Relaxed structures: IrSbTe

In IrSbTe, a fraction x of the Ir atoms was replaced by Co. Every composition used one cell of 12 atoms with 4 of these sites, and the atoms and the lattice relaxed.

IrSbTe (P213), relaxed in LDA+U (VASP):
{"group": "P2_13", "cell": {"a": 6.381}, "sites": [["Ir", "4a", 0.0014, 0.0014, 0.0014], ["Sb", "4a", 0.1277, 0.8723, 0.3723], ["Te", "4a", 0.126, 0.626, 0.874]]}

IrSbTe (P213), relaxed in vdW-DF3-opt1 (Quantum ESPRESSO):
{"group": "P2_13", "cell": {"a": 6.452}, "sites": [["Ir", "4a", 0.0028, 0.0028, 0.0028], ["Sb", "4a", 0.1275, 0.8725, 0.3725], ["Te", "4a", 0.1257, 0.6257, 0.8743]]}

CoIr3Sb4Te4 (R3), relaxed in PBEsol (our DFT code):
{"group": "R3", "cell": {"a": 8.976, "c": 11.005}, "sites": [["Co", "3a", 0, 0, 0.9999], ["Ir", "9b", 0.1658, 0.8319, 0.3329], ["Sb", "3a", 0, 0, 0.6274], ["Sb", "9b", 0.0044, 0.758, 0.121], ["Te", "3a", 0, 0, 0.3746], ["Te", "9b", 0.0905, 0.4214, 0.5454]]}

CoIr3Sb4Te4 (R3), relaxed in r2SCAN (our DFT code):
{"group": "R3", "cell": {"a": 9.053, "c": 11.1}, "sites": [["Co", "3a", 0, 0, 0.0008], ["Ir", "9b", 0.1653, 0.8309, 0.3327], ["Sb", "3a", 0, 0, 0.6265], ["Sb", "9b", 0.003, 0.756, 0.1219], ["Te", "3a", 0, 0, 0.3753], ["Te", "9b", 0.0886, 0.4209, 0.5445]]}

CoIr3Sb4Te4 (R3), relaxed in LDA+U (VASP):
{"group": "R3", "cell": {"a": 8.937, "c": 10.957}, "sites": [["Co", "3a", 0, 0, 0.9998], ["Ir", "9b", 0.1657, 0.8317, 0.333], ["Sb", "3a", 0, 0, 0.6275], ["Sb", "9b", 0.0043, 0.7586, 0.1207], ["Te", "3a", 0, 0, 0.3746], ["Te", "9b", 0.0908, 0.4218, 0.5457]]}

CoIr3Sb4Te4 (R3), relaxed in vdW-DF3-opt1 (Quantum ESPRESSO):
{"group": "R3", "cell": {"a": 9.045, "c": 11.091}, "sites": [["Co", "3a", 0, 0, 0.0014], ["Ir", "9b", 0.1649, 0.8299, 0.3324], ["Sb", "3a", 0, 0, 0.6272], ["Sb", "9b", 0.0042, 0.7578, 0.1211], ["Te", "3a", 0, 0, 0.3748], ["Te", "9b", 0.0903, 0.4217, 0.5453]]}

CoIrSb2Te2 (P21), relaxed in PBEsol (our DFT code):
{"group": "P2_1", "cell": {"a": 6.29, "b": 6.294, "c": 6.295, "beta": 90.22}, "sites": [["Co", "2a", 0.4996, 0.5004, 0.7503], ["Ir", "2a", 0.0009, 0.0009, 0.7507], ["Sb", "2a", 0.1375, 0.8752, 0.1255], ["Sb", "2a", 0.3765, 0.1347, 0.6151], ["Te", "2a", 0.1361, 0.6229, 0.627], ["Te", "2a", 0.3779, 0.366, 0.1162]]}

CoIrSb2Te2 (P21), relaxed in r2SCAN (our DFT code):
{"group": "P2_1", "cell": {"a": 6.351, "b": 6.358, "c": 6.358, "beta": 90.2}, "sites": [["Co", "2a", 0.4996, 0.9996, 0.2506], ["Ir", "2a", 0.0017, 0.0017, 0.7515], ["Sb", "2a", 0.1347, 0.8756, 0.1257], ["Sb", "2a", 0.3765, 0.1325, 0.6177], ["Te", "2a", 0.1335, 0.6224, 0.6272], ["Te", "2a", 0.3783, 0.3683, 0.1188]]}

CoIrSb2Te2 (P21), relaxed in LDA+U (VASP):
{"group": "P2_1", "cell": {"a": 6.253, "b": 6.262, "c": 6.261, "beta": 90.29}, "sites": [["Co", "2a", 0.4994, 0.5005, 0.7505], ["Ir", "2a", 0.0012, 0.0009, 0.7509], ["Sb", "2a", 0.1387, 0.8756, 0.1261], ["Sb", "2a", 0.3772, 0.1353, 0.6146], ["Te", "2a", 0.137, 0.6223, 0.6275], ["Te", "2a", 0.3785, 0.3654, 0.1158]]}

CoIrSb2Te2 (P21), relaxed in vdW-DF3-opt1 (Quantum ESPRESSO):
{"group": "P2_1", "cell": {"a": 6.339, "b": 6.343, "c": 6.344, "beta": 90.23}, "sites": [["Co", "2a", 0.4989, 0.999, 0.2511], ["Ir", "2a", 0.0024, 0.0024, 0.7522], ["Sb", "2a", 0.1371, 0.8753, 0.1256], ["Sb", "2a", 0.3765, 0.1344, 0.6155], ["Te", "2a", 0.136, 0.6225, 0.6274], ["Te", "2a", 0.3785, 0.3664, 0.1165]]}

Co3IrSb4Te4 (R3), relaxed in PBEsol (our DFT code):
{"group": "R3", "cell": {"a": 8.83, "c": 10.765}, "sites": [["Co", "9b", 0.0004, 0.4995, 0.0002], ["Ir", "3a", 0, 0, 0.0006], ["Sb", "3a", 0, 0, 0.6329], ["Sb", "9b", 0.0089, 0.748, 0.1258], ["Te", "3a", 0, 0, 0.3677], ["Te", "9b", 0.0805, 0.4064, 0.5403]]}

Co3IrSb4Te4 (R3), relaxed in r2SCAN (our DFT code):
{"group": "R3", "cell": {"a": 8.927, "c": 10.89}, "sites": [["Co", "9b", 0.1665, 0.833, 0.3333], ["Ir", "3a", 0, 0, 0.0014], ["Sb", "3a", 0, 0, 0.631], ["Sb", "9b", 0.0067, 0.7482, 0.1258], ["Te", "3a", 0, 0, 0.3701], ["Te", "9b", 0.0805, 0.4087, 0.5401]]}

Co3IrSb4Te4 (R3), relaxed in LDA+U (VASP):
{"group": "R3", "cell": {"a": 8.774, "c": 10.679}, "sites": [["Co", "9b", 0.0005, 0.4995, 0.0002], ["Ir", "3a", 0, 0, 0.0008], ["Sb", "3a", 0, 0, 0.6333], ["Sb", "9b", 0.0092, 0.7473, 0.1261], ["Te", "3a", 0, 0, 0.3673], ["Te", "9b", 0.0799, 0.4055, 0.5399]]}

Co3IrSb4Te4 (R3), relaxed in vdW-DF3-opt1 (Quantum ESPRESSO):
{"group": "R3", "cell": {"a": 8.899, "c": 10.847}, "sites": [["Co", "9b", 0.1661, 0.8323, 0.3331], ["Ir", "3a", 0, 0, 0.0021], ["Sb", "3a", 0, 0, 0.6327], ["Sb", "9b", 0.0085, 0.748, 0.1258], ["Te", "3a", 0, 0, 0.3683], ["Te", "9b", 0.0801, 0.4066, 0.5401]]}

CoSbTe (P213), relaxed in PBEsol (our DFT code):
{"group": "P2_13", "cell": {"a": 6.173}, "sites": [["Co", "4a", 0.0009, 0.4991, 0.5009], ["Sb", "4a", 0.1325, 0.8675, 0.3675], ["Te", "4a", 0.1318, 0.6318, 0.8682]]}

CoSbTe (P213), relaxed in r2SCAN (our DFT code):
{"group": "P2_13", "cell": {"a": 6.25}, "sites": [["Co", "4a", 0.0001, 0.4999, 0.5001], ["Sb", "4a", 0.1307, 0.8693, 0.3693], ["Te", "4a", 0.1297, 0.6297, 0.8703]]}

CoSbTe (P213), relaxed in LDA+U (VASP):
{"group": "P2_13", "cell": {"a": 6.121}, "sites": [["Co", "4a", 0.001, 0.499, 0.501], ["Sb", "4a", 0.1329, 0.8671, 0.3671], ["Te", "4a", 0.1322, 0.6322, 0.8678]]}

CoSbTe (P213), relaxed in vdW-DF3-opt1 (Quantum ESPRESSO):
{"group": "P2_13", "cell": {"a": 6.221}, "sites": [["Co", "4a", 0.0005, 0.0005, 0.0005], ["Sb", "4a", 0.1322, 0.8678, 0.3678], ["Te", "4a", 0.1313, 0.6313, 0.8687]]}
